Relaxed structures from a DFT study of interstitial Mg in HfSiO4 (I41/amd)

They can include metastable forms and reference structures, such as a clean host or a free molecule. Learned potentials proposed many of the starting structures, and made any amorphous part.

A periodic cell (Hf42MgO168Si42, charge -1, atomic moments summing to 0.6 μB), relaxed in r2SCAN:
253
Lattice="-13.1625 0 5.9708 -6.5812 -13.1625 0 3.2906 3.2906 14.927" pbc="T T T"
O -4.511 -8.237 0.34
Si -3.29 -4.93 0.743
O -6.592 -10.319 1.143
O -6.591 -12.714 1.15
Si -7.605 -11.515 1.779
O -3.286 -6.152 1.819
O -3.288 -3.719 1.823
O -10.098 -12.78 1.85
Si -6.582 -4.944 2.233
Hf -3.318 -1.616 2.237
O -7.799 -8.26 2.638
O -5.354 -8.243 2.643
O -1.218 -1.613 2.638
O -5.38 -1.692 2.651
O -7.794 -4.936 3.317
O -5.361 -4.938 3.307
O -11.988 -11.52 3.353
O -7.81 -11.515 3.399
Si -6.578 -8.241 3.715
Hf -9.868 -4.935 3.73
Hf -3.286 -4.914 3.721
Si -6.588 -1.663 3.733
Hf -9.919 -11.512 3.759
O -9.868 -7.003 4.148
O -3.278 -6.991 4.139
O -3.284 -2.856 4.143
O -9.883 -9.436 4.167
O -9.875 -2.866 4.164
O -3.3 -0.426 4.165
O -13.152 -9.435 4.811
O -6.568 -9.431 4.816
O -13.174 -7.009 4.824
O -6.577 -7.011 4.785
O -6.59 -2.873 4.818
O -6.569 -0.444 4.808
O 0.01 -0.442 4.816
Hf -6.518 -11.519 5.123
Hf -13.104 -11.52 5.172
Si -9.865 -8.213 5.231
Hf -13.163 -4.939 5.231
Hf -6.58 -4.949 5.218
Si -9.876 -1.639 5.234
Si -3.283 -1.647 5.229
O -17.779 -11.518 5.517
O -15.187 -11.519 5.559
O -11.057 -11.513 5.638
O -8.626 -11.514 5.646
O -11.09 -4.938 5.646
O -8.653 -4.94 5.637
O -4.505 -4.916 5.623
O -2.069 -4.913 5.624
O -15.236 -8.244 6.317
O -11.079 -8.202 6.313
O -8.648 -8.214 6.305
O -4.488 -8.213 6.298
O -4.499 -1.662 6.308
O -2.067 -1.65 6.306
O -11.094 -1.634 6.312
O -8.656 -1.627 6.315
Si -9.831 -11.513 6.718
Hf -13.144 -8.217 6.723
Hf -6.571 -8.244 6.706
Si -9.868 -4.938 6.716
Si -3.286 -4.916 6.699
Hf -6.565 -1.658 6.716
Hf -13.176 -1.633 6.701
Si -15.532 -11.518 7.125
O -13.077 -10.28 7.13
O -6.56 -10.294 7.125
O -6.576 -6.156 7.114
O -13.16 -6.144 7.134
O -13.165 -3.707 7.132
O -6.584 -3.724 7.127
O -6.496 0.407 7.128
O 0.018 0.415 7.127
Mg -18.131 -11.516 7.467
O -16.438 -10.312 7.791
O -9.86 -10.295 7.797
O -9.866 -6.149 7.802
O -3.282 -6.136 7.764
O -9.864 -3.717 7.792
O -3.286 -3.708 7.788
O -9.857 0.441 7.795
O -3.28 0.43 7.795
Si -13.192 -11.518 8.208
Hf -16.444 -8.205 8.221
Hf -9.859 -8.227 8.212
Hf -3.266 -8.215 8.176
Si -13.158 -4.925 8.21
Si -6.58 -4.945 8.2
Hf -9.865 -1.666 8.225
Hf -3.281 -1.636 8.209
Si 0.011 1.642 8.187
O -14.366 -8.237 8.627
O -11.933 -8.209 8.632
O -7.79 -8.225 8.605
O -5.351 -8.221 8.606
O -5.356 -1.659 8.627
O -11.938 -1.63 8.615
O -7.789 -1.632 8.625
O -1.211 -1.65 8.623
O -11.945 -11.518 9.284
O -14.376 -4.932 9.284
O -11.938 -4.928 9.285
O -7.797 -4.937 9.278
O -5.361 -4.935 9.271
O -1.21 1.638 9.271
O 1.226 1.637 9.276
O -18.385 -11.515 9.414
O -14.345 -11.517 9.395
Hf -9.872 -11.514 9.691
Si -13.149 -8.223 9.713
Si -6.571 -8.227 9.682
Hf -9.866 -4.948 9.705
Hf -3.285 -4.916 9.672
Si 0.005 -1.653 9.703
Si -13.161 -1.633 9.688
Si -6.571 -1.644 9.707
Hf -16.474 -11.521 9.911
O -3.276 -6.989 10.034
O -16.415 -9.422 10.137
O -9.862 -9.443 10.117
O -9.858 -7.013 10.12
O -9.868 -2.877 10.116
O -3.282 -2.85 10.107
O -9.84 -0.456 10.142
O -3.289 -0.423 10.113
O -6.587 -9.452 10.748
O -6.592 -7.002 10.748
O -13.14 -9.435 10.798
O -13.157 -6.999 10.78
O -13.158 -2.862 10.759
O -6.585 -2.866 10.778
O -6.562 -0.435 10.795
O 0.005 -0.436 10.781
Si -3.296 -8.214 11.085
Si -16.428 -8.199 11.199
Si -9.872 -8.23 11.202
Hf -13.157 -4.93 11.193
Hf -6.58 -4.94 11.186
Si -9.859 -1.673 11.212
Si -3.285 -1.639 11.192
Hf -6.545 1.649 11.212
Hf 0 1.644 11.174
O -11.083 -4.947 11.607
O -8.657 -4.929 11.602
O -4.504 -4.914 11.577
O -2.075 -4.917 11.587
O -2.067 1.633 11.596
O 2.077 1.628 11.588
O -4.487 1.652 11.605
O -17.635 -11.535 11.72
O -15.199 -11.535 11.697
O -4.513 -8.211 12.133
O -15.215 -8.206 12.279
O -11.082 -8.224 12.278
O -8.661 -8.231 12.284
O -11.077 -1.66 12.285
O -8.645 -1.668 12.291
O -4.501 -1.647 12.271
O -2.07 -1.642 12.271
Hf -13.126 -8.222 12.711
Hf -6.594 -8.229 12.672
Si -9.867 -4.947 12.689
Si -3.294 -4.905 12.66
Hf 0.002 -1.651 12.685
Hf -13.154 -1.631 12.681
Hf -6.573 -1.648 12.693
Si -3.272 1.648 12.686
Si -9.829 1.629 12.77
O -13.135 -10.301 13.115
O -6.605 -10.33 13.057
O -13.152 -6.143 13.097
O -6.607 -6.127 13.06
O -13.152 -3.714 13.091
O -6.563 -3.71 13.102
O -6.553 0.424 13.115
O 0.017 0.412 13.101
O -3.302 -6.126 13.722
O -16.416 -10.298 13.797
O -9.848 -10.304 13.769
O -9.854 -6.159 13.77
O -9.878 -3.729 13.766
O -3.295 -3.706 13.758
O -9.84 0.407 13.824
O -3.292 0.426 13.758
Hf -3.267 -8.22 13.955
Hf -9.773 -8.231 14.213
Si -13.153 -4.927 14.175
Si -6.593 -4.939 14.169
Hf -9.866 -1.668 14.199
Hf -3.29 -1.639 14.178
Si -6.565 1.643 14.191
Si -0.01 1.644 14.164
O -5.381 -8.228 14.344
O -14.35 -8.221 14.59
O -11.912 -8.223 14.606
O -7.714 -8.226 14.618
O -11.938 -1.656 14.599
O -7.791 -1.647 14.602
O -5.36 -1.646 14.597
O -1.218 -1.648 14.594
O -14.375 -4.922 15.246
O -7.811 -4.897 15.244
O -1.227 1.603 15.24
O 1.206 1.688 15.249
O -5.376 -4.979 15.251
O -11.94 -4.932 15.257
O -7.785 1.635 15.265
O -5.351 1.641 15.269
Si -13.135 -8.226 15.684
Si -6.375 -8.225 15.732
Hf -9.869 -4.947 15.674
Hf -3.304 -4.944 15.652
Si -6.575 -1.645 15.68
Hf -9.865 1.632 15.685
Hf -3.284 1.642 15.674
O -16.441 -9.449 16.027
O -9.861 -9.453 16.095
O -9.861 -7.009 16.096
O -9.873 -2.871 16.087
O -3.296 -2.874 16.086
O -9.867 -0.445 16.106
O -3.296 -0.44 16.078
O -13.163 -6.999 16.748
O -13.164 -9.451 16.75
O -6.807 -6.961 16.78
O -13.159 -2.867 16.756
O -6.574 -2.861 16.755
O -6.577 -0.429 16.761
Si -9.892 -8.231 17.166
Hf -13.161 -4.95 17.165
Hf -6.609 -4.957 17.169
Si -9.869 -1.663 17.175
Hf -6.575 1.659 17.17
O -11.096 -4.934 17.584
O -8.672 -4.896 17.583
O -8.655 1.629 17.572
O -4.512 1.635 17.585
O -15.244 -8.212 18.12
O -11.108 -8.23 18.235
O -11.085 -1.665 18.253
O -8.654 -1.66 18.255
Si -9.877 1.62 18.643
Hf -13.226 -8.227 18.741
Si -9.882 -4.927 18.662
O -13.161 -6.142 19.068
O -13.164 -3.719 19.089
O -6.581 2.85 19.068
O -9.88 0.417 19.734
O -9.885 2.844 19.699
Si -13.165 -4.944 20.16
O -11.943 -1.645 20.567

A periodic cell (Hf42MgO168Si42, charge +1, atomic moments summing to 0.8 μB), relaxed in r2SCAN:
253
Lattice="-13.1625 0 5.9708 -6.5812 -13.1625 0 3.2906 3.2906 14.927" pbc="T T T"
O -4.508 -8.22 0.338
Si -3.291 -4.921 0.743
O -6.68 -10.23 1.142
O -6.803 -12.662 1.172
O -9.869 -12.719 1.83
O -3.286 -6.134 1.825
O -3.303 -3.708 1.825
Si -6.722 -11.403 2.235
Si -6.585 -4.917 2.247
Hf -3.326 -1.64 2.236
O -5.364 -8.219 2.647
O -1.238 -1.687 2.649
O -7.8 -8.21 2.662
O -5.381 -1.632 2.657
O -11.952 -11.516 3.314
O -7.8 -4.924 3.326
O -5.366 -4.932 3.324
O -7.818 -11.424 3.393
Hf -9.901 -11.508 3.742
Si -6.576 -8.223 3.732
Hf -9.874 -4.938 3.74
Hf -3.291 -4.922 3.734
Si -6.593 -1.644 3.738
O -9.883 -9.445 4.143
O -9.876 -7.013 4.146
O -3.293 -7 4.147
O -3.297 -2.855 4.142
O -3.282 -0.419 4.144
O -9.909 -2.852 4.169
O -13.154 -9.453 4.803
O -6.54 -9.463 4.791
O -13.163 -7.023 4.806
O -6.579 -7.016 4.82
O -6.572 -2.861 4.815
O -6.589 -0.424 4.814
O -0.02 -0.406 4.789
Hf -13.138 -11.517 5.212
Si -9.873 -8.232 5.224
Hf -13.163 -4.968 5.217
Hf -6.577 -4.935 5.228
Si -9.859 -1.633 5.243
Si -3.277 -1.64 5.22
Hf -6.613 -11.517 5.268
O -11.087 -11.521 5.641
O -15.221 -11.431 5.564
O -11.089 -4.964 5.635
O -8.654 -4.952 5.638
O -4.502 -4.936 5.639
O -2.07 -4.927 5.635
O -8.661 -11.522 5.663
O -17.715 -11.637 5.885
O -15.236 -8.219 6.294
O -11.088 -8.242 6.304
O -8.649 -8.248 6.294
O -4.511 -8.215 6.31
O -8.629 -1.692 6.308
O -4.49 -1.638 6.301
O -2.054 -1.647 6.291
O -11.076 -1.549 6.34
Si -9.879 -11.527 6.733
Si -16.319 -11.409 6.721
Hf -13.161 -8.242 6.715
Hf -6.581 -8.219 6.72
Si -9.872 -4.986 6.713
Si -3.285 -4.935 6.717
Hf -13.315 -1.77 6.674
Hf -6.543 -1.651 6.72
O -13.17 -10.312 7.13
O -6.582 -10.306 7.129
O -13.162 -6.194 7.132
O -6.582 -6.155 7.134
O -13.15 -3.789 7.121
O -6.565 -3.723 7.131
O -6.589 0.43 7.128
O 0.005 0.433 7.129
Mg -11.525 0.103 7.457
O -9.879 -10.311 7.805
O -16.358 -10.237 7.816
O -9.869 -6.197 7.792
O -3.287 -6.151 7.8
O -9.879 -3.789 7.807
O -3.28 -3.72 7.797
O -3.288 0.418 7.803
O -9.665 0.49 7.783
Si -13.148 -11.523 8.215
Hf -16.447 -8.18 8.218
Hf -9.873 -8.248 8.212
Hf -3.293 -8.22 8.213
Si -13.16 -4.984 8.214
Si -6.575 -4.938 8.214
Hf -3.258 -1.652 8.21
Si -0.002 1.645 8.218
Hf -9.719 -1.774 8.253
O -14.379 -8.224 8.627
O -11.945 -8.245 8.626
O -7.795 -8.234 8.619
O -5.362 -8.224 8.627
O -7.699 -1.655 8.627
O -5.303 -1.64 8.631
O -1.194 -1.645 8.615
O -11.949 -1.543 8.591
O -18.487 -11.637 9.041
O -14.35 -11.502 9.318
O -11.933 -11.526 9.289
O -11.943 -4.967 9.291
O -14.377 -4.948 9.29
O -7.793 -4.935 9.292
O -5.359 -4.939 9.292
O -1.219 1.643 9.291
O 1.214 1.649 9.292
Hf -16.391 -11.488 9.723
Si -13.161 -8.23 9.704
Si -6.582 -8.225 9.702
Hf -9.868 -4.97 9.709
Hf -3.287 -4.932 9.703
Si -13.17 -1.631 9.685
Si -6.505 -1.644 9.72
Si 0.017 -1.644 9.699
Hf -3.289 1.635 9.71
O -9.872 -9.454 10.12
O -16.467 -9.434 10.127
O -9.871 -7.024 10.116
O -3.267 -7.008 10.129
O -9.839 -2.879 10.136
O -3.27 -2.864 10.12
O -9.844 -0.429 10.1
O -3.268 -0.431 10.123
O -13.163 -9.443 10.789
O -6.582 -9.441 10.782
O -13.162 -7.012 10.784
O -6.584 -7.01 10.783
O -13.122 -2.851 10.757
O -6.542 -2.86 10.793
O -6.547 -0.425 10.792
O 0.012 -0.428 10.778
Si -16.459 -8.213 11.202
Si -9.879 -8.237 11.196
Si -3.271 -8.224 11.207
Hf -13.158 -4.938 11.188
Hf -6.578 -4.933 11.198
Si -9.856 -1.636 11.194
Si -3.277 -1.648 11.2
Hf -6.569 1.649 11.209
Hf -0.009 1.647 11.195
O -17.679 -11.517 11.559
O -15.249 -11.507 11.61
O -11.085 -4.94 11.604
O -8.651 -4.947 11.608
O -4.504 -4.932 11.609
O -2.069 -4.926 11.605
O -4.511 1.645 11.607
O -2.083 1.648 11.611
O 2.065 1.656 11.608
O -15.241 -8.22 12.277
O -11.095 -8.227 12.274
O -8.665 -8.226 12.276
O -4.502 -8.219 12.275
O -11.082 -1.632 12.261
O -8.644 -1.634 12.276
O -4.495 -1.642 12.28
O -2.065 -1.646 12.281
Si -16.48 -11.511 12.679
Hf -13.167 -8.222 12.684
Hf -6.602 -8.219 12.676
Si -9.869 -4.934 12.685
Si -3.285 -4.922 12.682
Hf -13.148 -1.651 12.68
Hf -6.57 -1.642 12.696
Hf 0.002 -1.645 12.686
Si -3.3 1.65 12.69
O -13.172 -10.297 13.105
O -6.617 -10.293 13.092
O -13.163 -6.149 13.097
O -6.583 -6.146 13.099
O -13.155 -3.717 13.09
O -6.585 -3.713 13.101
O -6.591 0.435 13.105
O -0.037 0.433 13.091
O -16.483 -10.296 13.759
O -9.897 -10.294 13.763
O -9.876 -6.148 13.767
O -3.279 -6.142 13.758
O -9.87 -3.713 13.759
O -3.287 -3.709 13.767
O -9.896 0.434 13.756
O -3.308 0.434 13.768
Hf -9.882 -8.222 14.175
Hf -3.36 -8.195 14.161
Si -13.16 -4.932 14.175
Si -6.585 -4.929 14.18
Hf -9.862 -1.642 14.177
Hf -3.288 -1.629 14.181
Si -6.6 1.65 14.185
Si -0.077 1.652 14.166
O -14.384 -8.227 14.59
O -11.95 -8.223 14.592
O -7.817 -8.226 14.593
O -5.401 -8.202 14.565
O -11.933 -1.644 14.585
O -7.795 -1.636 14.599
O -5.364 -1.636 14.599
O -1.217 -1.639 14.594
O -14.374 -4.933 15.258
O -11.945 -4.932 15.257
O -7.799 -4.931 15.26
O -5.368 -4.916 15.259
O -7.816 1.649 15.264
O 1.115 1.645 15.258
O -5.389 1.651 15.27
O -1.281 1.659 15.253
Si -13.167 -8.226 15.664
Si -6.603 -8.218 15.668
Hf -9.871 -4.931 15.667
Hf -3.296 -4.884 15.666
Si -6.58 -1.637 15.679
Hf -9.882 1.648 15.675
Hf -3.323 1.652 15.677
O -16.435 -9.44 16.097
O -9.879 -9.44 16.079
O -9.868 -7.003 16.079
O -9.87 -2.859 16.081
O -3.293 -2.839 16.09
O -9.87 -0.423 16.087
O -3.298 -0.415 16.092
O -6.58 -7.004 16.75
O -13.154 -2.861 16.748
O -13.172 -9.438 16.755
O -13.166 -7.014 16.753
O -6.581 -2.853 16.759
O -6.585 -0.422 16.764
Si -9.869 -8.222 17.148
Hf -13.165 -4.927 17.159
Hf -6.583 -4.926 17.166
Si -9.871 -1.645 17.163
Hf -6.596 1.641 17.175
O -11.095 -4.95 17.58
O -8.658 -4.936 17.572
O -4.526 1.646 17.594
O -8.661 1.66 17.592
O -11.087 -8.229 18.219
O -11.089 -1.657 18.241
O -8.657 -1.648 18.246
O -15.233 -8.228 18.296
Hf -13.136 -8.227 18.614
Si -9.872 -4.945 18.651
Si -9.885 1.655 18.661
O -13.203 -6.173 19.09
O -13.164 -3.727 19.063
O -6.56 2.883 19.096
O -9.901 0.411 19.716
O -9.897 2.864 19.754
Si -13.169 -4.935 20.15
O -11.947 -1.639 20.56

A periodic cell (Hf16MgO64Si16, charge +2), relaxed in HSE06:
97
Lattice="6.5812 -6.5812 5.9708 6.5812 6.5812 5.9708 -6.5812 -6.5812 5.9708" pbc="T T T"
O -1.21 -1.718 2.635
O 1.228 -1.492 2.615
Si 0.005 -1.626 3.714
Hf 3.339 1.656 3.746
O 3.314 -0.454 4.118
O 3.299 -2.876 4.154
O 0.06 -2.853 4.767
O -0.03 -0.415 4.791
Hf 0.023 -4.938 5.195
Si 3.288 -1.644 5.228
O 2.068 -4.956 5.644
O -2.062 -4.866 5.551
O 4.472 -4.943 5.62
O 2.066 1.624 5.578
O 4.495 1.648 5.633
O -4.55 -5.074 5.891
O 2.071 -1.644 6.293
O 4.499 -1.642 6.3
Si -3.147 -4.863 6.709
Si 3.276 -4.944 6.726
Hf -0.005 -1.655 6.709
Hf 6.572 -1.642 6.717
Si 3.26 1.634 6.689
Hf 6.417 4.794 6.652
O -0.036 -6.157 7.119
O 6.368 -6.146 7.148
O -0.011 -3.733 7.115
O 6.456 -3.709 7.106
O 6.577 0.415 7.114
O 6.61 2.826 7.12
Mg -4.943 -6.424 7.452
O 3.309 -6.158 7.799
O -3.094 -6.146 7.768
O -3.182 -3.708 7.812
O 3.285 -3.733 7.804
O 3.262 0.429 7.775
O 3.253 2.845 7.772
Hf 3.269 -8.232 8.221
Si -0.003 -4.944 8.193
Si 6.423 -4.865 8.21
Hf 3.279 -1.656 8.208
Si 6.587 1.609 8.197
Hf -3.145 -8.368 8.267
O -1.166 -8.275 8.634
O 1.229 -8.22 8.616
O 5.348 -1.663 8.635
O 7.776 -1.668 8.613
O -1.225 -1.643 8.619
O 1.203 -1.644 8.626
O 7.826 -5.074 9.025
O 5.365 1.635 9.245
O 1.205 -4.955 9.274
O -1.199 -4.943 9.298
O 7.792 1.618 9.28
O 5.337 -4.868 9.367
Hf 3.311 1.635 9.638
Si 0.048 -8.245 9.711
Hf 3.251 -4.939 9.723
Si 6.569 -1.664 9.698
Si -0.015 -1.644 9.691
Hf 9.855 1.604 9.715
O 3.242 -9.471 10.122
O 3.296 -7.032 10.113
O 9.821 -2.875 10.111
O 3.305 -0.416 10.127
O 9.849 -0.45 10.116
O 3.214 -2.854 10.15
O 0.033 -9.456 10.778
O 0.006 -7.031 10.772
O -0.027 -2.876 10.765
O 6.612 -2.89 10.767
O -0.04 -0.454 10.801
O 6.558 -0.451 10.777
Hf -0.067 -11.505 11.171
Si 3.286 -8.245 11.191
Hf -0.001 -4.978 11.173
Si 9.807 -1.664 11.178
Si 3.269 -1.627 11.203
Hf 6.543 -4.948 11.253
O 2.062 -4.962 11.609
O 4.489 -4.945 11.644
O 2.078 -8.25 12.276
O 4.508 -8.244 12.254
O 4.483 -1.719 12.283
O 11.019 -1.694 12.256
O 8.626 -1.639 12.273
O 2.046 -1.493 12.302
Si 3.267 -4.971 12.692
Hf 6.585 -1.651 12.671
O 6.592 -6.153 13.115
O 6.601 -3.736 13.117
O 3.277 -6.166 13.775
O 3.244 -3.754 13.77
Hf 3.283 -8.222 14.17
Si 6.594 -4.946 14.2
O 7.789 -4.957 15.311
O 5.36 -4.933 15.256

A periodic cell (Hf16MgO64Si16, charge +1, net moment 1 μB), relaxed in HSE06:
97
Lattice="6.5812 -6.5812 5.9708 6.5812 6.5812 5.9708 -6.5812 -6.5812 5.9708" pbc="T T T"
Mg 1.558 0.093 1.425
O -1.212 -1.717 2.67
O 1.26 -1.512 2.661
Si 0.015 -1.631 3.723
Hf 3.323 1.648 3.739
O 3.303 -2.877 4.15
O 3.321 -0.451 4.121
O 0.061 -2.856 4.782
O -0.024 -0.417 4.799
Hf 0.012 -4.94 5.205
Si 3.293 -1.645 5.22
O 2.058 -4.958 5.649
O -2.08 -4.885 5.568
O 4.452 -4.925 5.607
O 2.066 1.626 5.584
O 4.488 1.64 5.631
O -4.571 -5.082 5.875
O 2.077 -1.644 6.287
O 4.5 -1.639 6.296
Si -3.183 -4.881 6.712
Si 3.269 -4.943 6.723
Hf 0 -1.654 6.71
Hf 6.58 -1.63 6.704
Si 3.263 1.635 6.691
Hf 6.433 4.812 6.658
O -0.039 -6.15 7.123
O -0.018 -3.73 7.123
O 6.477 -3.66 7.119
O 6.576 0.389 7.133
O 6.645 2.77 7.112
O 6.281 -6.054 7.152
O -3.156 -6.16 7.765
O 3.288 -6.143 7.809
O -3.204 -3.718 7.807
O 3.286 -3.727 7.792
O 3.265 0.429 7.778
O 3.256 2.841 7.774
Hf -3.159 -8.37 8.247
Hf 3.292 -8.229 8.202
Si -0.012 -4.941 8.201
Si 6.412 -4.822 8.215
Hf 3.285 -1.658 8.204
Si 6.592 1.598 8.201
O -1.167 -8.26 8.635
O 1.236 -8.219 8.619
O 5.351 -1.655 8.64
O 7.783 -1.663 8.615
O -1.218 -1.633 8.615
O 1.209 -1.637 8.611
O 7.806 -5.07 9.041
O -1.216 -4.95 9.291
O 1.2 -4.949 9.274
O 5.367 1.63 9.257
O 7.788 1.605 9.296
O 5.33 -4.829 9.382
Hf 3.307 1.629 9.646
Si 0.049 -8.233 9.708
Hf 3.247 -4.947 9.719
Si 6.576 -1.66 9.698
Si -0.003 -1.637 9.689
Hf 9.85 1.605 9.715
O 3.246 -9.482 10.129
O 3.304 -7.036 10.114
O 3.247 -2.862 10.13
O 9.826 -2.873 10.11
O 9.835 -0.451 10.101
O 3.308 -0.429 10.133
O -0.013 -2.885 10.724
O 0.028 -9.451 10.768
O 0.015 -7.018 10.77
O 6.625 -2.888 10.761
O -0.011 -0.43 10.772
O 6.562 -0.447 10.775
Hf -0.083 -11.505 11.18
Si 3.293 -8.251 11.187
Hf -0.003 -4.947 11.192
Hf 6.545 -4.945 11.242
Si 3.314 -1.653 11.201
Si 9.8 -1.656 11.179
O 2.074 -4.973 11.602
O 4.495 -4.951 11.649
O 2.087 -8.251 12.272
O 4.513 -8.249 12.252
O 4.54 -1.721 12.266
O 2.147 -1.594 12.334
O 8.601 -1.642 12.256
O 10.966 -1.633 12.274
Si 3.27 -4.978 12.691
Hf 6.594 -1.647 12.683
O 6.594 -6.15 13.115
O 6.599 -3.738 13.117
O 3.274 -6.174 13.769
O 3.268 -3.772 13.779
Hf 3.286 -8.228 14.17
Si 6.595 -4.945 14.2
O 5.359 -4.936 15.253
O 7.792 -4.946 15.303

A periodic cell (Hf16MgO64Si16), relaxed in HSE06:
97
Lattice="6.5812 -6.5812 5.9708 6.5812 6.5812 5.9708 -6.5812 -6.5812 5.9708" pbc="T T T"
O -1.225 -1.901 2.578
O 1.186 -1.673 2.574
Si 0.114 -2.717 3.265
Hf 3.302 1.631 3.715
O 3.241 -2.882 4.133
O 3.288 -0.453 4.118
O 0.043 -2.872 4.876
O -0.056 -0.292 4.933
Si 3.289 -1.66 5.199
Hf 0.018 -4.993 5.25
O -2.078 -4.936 5.645
O 4.529 -4.934 5.649
O 2.11 1.65 5.638
O 4.508 1.6 5.598
O -4.515 -4.971 5.661
O 2.101 -5.007 5.686
O 4.515 -1.652 6.27
O 2.1 -1.644 6.29
Hf 0.011 -1.566 6.613
Hf 6.595 4.939 6.579
Si 3.332 -4.974 6.733
Si -3.291 -4.942 6.716
Hf 6.589 -1.513 6.725
Si 3.326 1.599 6.696
O 6.581 2.858 6.888
O -0.011 -6.142 7.135
O 0.02 -3.703 7.123
O 6.625 -3.662 7.092
O 6.607 0.53 7.144
O 6.505 -6.157 7.264
O -3.288 -6.157 7.789
O 3.414 -6.19 7.822
O -3.301 -3.723 7.777
O 3.291 -3.747 7.797
O 3.286 0.405 7.774
O 3.316 2.813 7.768
Hf 3.222 -8.333 8.127
Hf -3.322 -8.234 8.195
Si -0.004 -4.903 8.189
Si 6.646 -4.82 8.19
Hf 3.293 -1.641 8.171
Si 6.636 1.831 8.276
O -1.223 -8.224 8.616
O 1.214 -8.171 8.625
O -1.208 -1.589 8.574
O 1.24 -1.583 8.586
O 5.377 -1.636 8.611
O 7.806 -1.626 8.618
O 1.226 -4.954 9.252
O -1.212 -4.917 9.26
O 5.386 -4.889 9.261
O 7.82 -4.87 9.284
O 7.866 1.332 9.324
O 5.34 1.462 9.294
Mg 5.443 -6.822 9.388
Si 0.011 -1.582 9.628
Si -0.015 -8.204 9.693
Hf 3.234 -4.85 9.715
Si 6.588 -1.633 9.692
Hf 3.334 1.609 9.706
Hf 9.859 1.604 9.704
O 3.242 -9.447 10.086
O 3.522 -7.024 10.089
O 9.879 -2.877 10.091
O 3.287 -2.839 10.096
O 9.919 -0.456 10.099
O 3.296 -0.435 10.102
O 0.022 -2.816 10.668
O 0.012 -9.41 10.761
O -0.011 -6.992 10.767
O 6.578 -2.848 10.767
O 6.558 -0.466 10.821
O -0.003 -0.389 10.753
Hf 0.008 -11.453 11.178
Si 3.31 -8.25 11.174
Hf -0.004 -4.922 11.174
Si 9.874 -1.668 11.158
Si 3.3 -1.631 11.176
Hf 6.641 -4.905 11.299
O 2.107 -4.978 11.564
O 4.513 -4.86 11.6
O 2.08 -8.156 12.219
O 8.657 -1.669 12.247
O 11.075 -1.664 12.237
O 2.078 -1.619 12.225
O 4.5 -8.302 12.256
O 4.492 -1.663 12.268
Si 3.303 -4.941 12.673
Hf 6.553 -1.632 12.669
O 6.622 -3.675 13.144
O 6.612 -6.095 13.175
O 3.369 -6.161 13.729
O 3.221 -3.736 13.755
Hf 3.31 -8.227 14.153
Si 6.602 -4.886 14.226
O 5.376 -4.872 15.275
O 7.816 -4.888 15.288

A periodic cell (Hf16MgO64Si16, charge -1, net moment 1 μB), relaxed in HSE06:
97
Lattice="6.5812 -6.5812 5.9708 6.5812 6.5812 5.9708 -6.5812 -6.5812 5.9708" pbc="T T T"
O -1.217 -1.63 2.645
O 1.215 -1.626 2.642
Si 0 -1.648 3.713
Hf 3.262 1.641 3.959
O 3.264 -2.849 4.116
O 3.332 -0.449 4.181
O 0.032 -2.867 4.786
O -0.011 -0.454 4.791
Hf 0.165 -4.94 5.208
Si 3.289 -1.674 5.233
O 4.512 -4.94 5.388
O -4.603 -4.94 5.527
O -1.985 -4.94 5.579
O 2.195 -4.94 5.656
O 2.099 1.641 5.767
O 4.521 1.641 5.758
O 4.496 -1.717 6.311
O 2.074 -1.617 6.294
Hf 6.569 -1.659 6.707
Hf 0.012 -1.643 6.691
Hf 6.569 4.941 6.708
Si 3.519 -4.94 6.779
Si 3.311 1.641 6.838
O 0.083 -6.171 7.139
O 6.579 -6.134 7.125
Si -2.362 -4.94 7.13
O 0.084 -3.709 7.139
O 6.578 -3.747 7.124
O 6.593 0.42 7.152
O 6.593 2.863 7.151
Mg 8.201 -4.94 7.469
Si 5.565 -4.94 7.745
O 3.076 -6.192 7.828
O -3.274 -6.139 7.789
O -3.274 -3.741 7.79
O 3.077 -3.688 7.828
O 3.313 0.406 7.858
O 3.313 2.876 7.858
Hf -3.29 -8.245 8.219
Hf 3.263 -8.208 8.241
Si -0.059 -4.94 8.214
Hf 3.263 -1.672 8.24
Si 6.567 1.641 8.222
O 1.195 -8.261 8.625
O -1.222 -8.195 8.614
O -1.221 -1.685 8.614
O 5.365 -1.67 8.616
O 7.796 -1.674 8.612
O 1.196 -1.62 8.626
O 1.14 -4.939 9.332
O 5.377 1.641 9.297
O 7.808 1.641 9.278
O -1.22 -4.94 9.397
O 5.333 -4.94 9.352
O 7.932 -4.939 9.41
Si -0.014 -8.21 9.692
Hf 3.201 -4.94 9.723
Si -0.014 -1.67 9.692
Si 6.582 -1.651 9.684
Hf 9.885 1.642 9.68
Hf 3.26 1.641 9.817
O 3.297 -9.432 10.138
O 3.297 -0.448 10.138
O 9.845 -0.449 10.087
O 3.264 -7.015 10.158
O 3.264 -2.865 10.158
O 9.913 -2.849 10.152
O -0.031 -9.428 10.746
O -0.031 -0.452 10.746
O -0.007 -7.02 10.795
O -0.007 -2.86 10.795
O 6.57 -2.845 10.761
O 6.613 -0.432 10.757
Hf 0.04 -11.521 10.958
Hf 6.628 -4.94 11.064
Si 3.283 -8.24 11.217
Hf 0.002 -4.94 11.226
Si 3.283 -1.64 11.217
Si 9.87 -1.625 11.204
O 2.072 -4.94 11.624
O 4.507 -4.94 11.601
O 2.068 -8.255 12.288
O 4.503 -8.253 12.282
O 8.655 -1.681 12.265
O 2.068 -1.625 12.288
O 4.503 -1.627 12.282
O 11.078 -1.58 12.282
Si 3.313 -4.94 12.675
Hf 6.594 -1.656 12.662
O 6.586 -6.172 13.024
O 6.585 -3.708 13.024
O 3.287 -6.164 13.738
O 3.287 -3.716 13.738
Si 6.589 -4.94 14.048
Hf 3.292 -8.216 14.189
O 5.374 -4.94 15.103
O 7.799 -4.94 15.123
